Computed properties of MgZn3Cd6In6 (P1)

MgZn3Cd6In6 was modelled from Mg2Cd3In3 (Cm; itself made from MgIn3 by substitution) by replacing 75% of the Mg by Zn in an ordered pattern.

How was it computed?
Structure relaxed by PBEsol in a DFT program. Relaxed separately: the machine-learned potential PET-OMat-S.

Computing times, on virtual CPUs of a shared Intel Xeon (Granite Rapids) server
Method | k-points | One run
PBEsol | 8×6×6 | 3.3 min on 16 CPUs
PET-OMat-S | n/a | under 1 s on 1 CPU
One run is the wall time to compute the 16-atom cell from scratch, at fixed geometry with those k-points, plus any analysis of its bands, orbitals and charges, which differs between methods.

The density of states is a broadened average over interpolated bands, and can be 20% or more from the value at the Fermi level itself. The k-mesh alone changes the proportions of a cell here by 19.7%, so axial ratios and single lattice constants are uncertain by about that much.

What does the calculation predict?
Formation energy (eV/atom): PBEsol gives 0.052, PET-OMat-S gives 0.032
Volume per atom (Å³): PBEsol gives 21.61, PET-OMat-S gives 23.46
Bulk modulus (GPa): PET-OMat-S gives 39
Density of states within 0.4 eV of E_F (states/eV per atom): PBEsol gives 0.35

It has no band gap in PBEsol, and the states at the Fermi level are mainly In p.

What is known of its stability?
At 0 K, PET-OMat-S finds no imaginary vibration in a supercell of 32 atoms. In PBEsol it is unstable against its elements.

Where are the atoms?
The crystal is triclinic (P1). Its primitive cell in fractional coordinates:
a, b, c = 5.726, 7.516, 8.337 Å; α, β, γ = 97.26°, 103.66°, 89.82°
Zn 0.0023 0.011 0.0173
Zn 0.5191 0.0074 0.5047
Zn 0.7472 0.4972 0.2495
Mg 0.2513 0.4952 0.7469
Cd 0.9126 0.8608 0.2897
Cd 0.4261 0.868 0.7841
Cd 0.0587 0.1299 0.7147
Cd 0.5693 0.1398 0.2111
Cd 0.1909 0.3692 0.0645
Cd 0.6966 0.3698 0.5563
In 0.3703 0.7594 0.1111
In 0.8746 0.7554 0.6149
In 0.8122 0.6306 0.9412
In 0.3157 0.6326 0.4302
In 0.6264 0.2375 0.8818
In 0.1267 0.2363 0.3821